Relaxed structures: ZnSe

In ZnSe, a fraction x of the Zn atoms was replaced by Mg. Every composition used one cell of 8 atoms with 4 of these sites, and the atoms and the lattice relaxed.

ZnSe (F-43m), relaxed in MS0 (VASP):
{"group": "F-43m", "cell": {"a": 5.646}, "sites": [["Se", "4d", 0.25, 0.25, 0.75], ["Zn", "4a", 0, 0, 0]]}

MgZn3Se4 (P-43m), relaxed in r2SCAN (VASP):
{"group": "P-43m", "cell": {"a": 5.735}, "sites": [["Mg", "1a", 0, 0, 0], ["Se", "4e", 0.256, 0.256, 0.744], ["Zn", "3c", 0, 0.5, 0.5]]}

MgZn3Se4 (P-43m), relaxed in LDA (GPAW):
{"group": "P-43m", "cell": {"a": 5.639}, "sites": [["Mg", "1a", 0, 0, 0], ["Se", "4e", 0.2574, 0.2574, 0.7426], ["Zn", "3c", 0, 0.5, 0.5]]}

MgZnSe2 (P-4m2), relaxed in r2SCAN (VASP):
{"group": "P-4m2", "cell": {"a": 4.095, "c": 5.828}, "sites": [["Mg", "1a", 0, 0, 0], ["Se", "2g", 0, 0.5, 0.2621], ["Zn", "1c", 0.5, 0.5, 0.5]]}

MgZnSe2 (P-4m2), relaxed in LDA (GPAW):
{"group": "P-4m2", "cell": {"a": 4.025, "c": 5.765}, "sites": [["Mg", "1a", 0, 0, 0], ["Se", "2g", 0, 0.5, 0.2653], ["Zn", "1c", 0.5, 0.5, 0.5]]}

MgZnSe2 (P-4m2), relaxed in MS0 (VASP):
{"group": "P-4m2", "cell": {"a": 4.115, "c": 5.835}, "sites": [["Mg", "1a", 0, 0, 0], ["Se", "2g", 0, 0.5, 0.2622], ["Zn", "1c", 0.5, 0.5, 0.5]]}

Mg3ZnSe4 (P-43m), relaxed in r2SCAN (VASP):
{"group": "P-43m", "cell": {"a": 5.871}, "sites": [["Mg", "3d", 0, 0, 0.5], ["Se", "4e", 0.2562, 0.2562, 0.2562], ["Zn", "1b", 0.5, 0.5, 0.5]]}

Mg3ZnSe4 (P-43m), relaxed in LDA (GPAW):
{"group": "P-43m", "cell": {"a": 5.795}, "sites": [["Mg", "3d", 0, 0, 0.5], ["Se", "4e", 0.2579, 0.2579, 0.2579], ["Zn", "1b", 0.5, 0.5, 0.5]]}

MgSe (F-43m), relaxed in r2SCAN (VASP):
{"group": "F-43m", "cell": {"a": 5.939}, "sites": [["Mg", "4a", 0, 0, 0], ["Se", "4d", 0.25, 0.25, 0.75]]}

MgSe (F-43m), relaxed in MS0 (VASP):
{"group": "F-43m", "cell": {"a": 5.952}, "sites": [["Mg", "4a", 0, 0, 0], ["Se", "4d", 0.25, 0.25, 0.75]]}
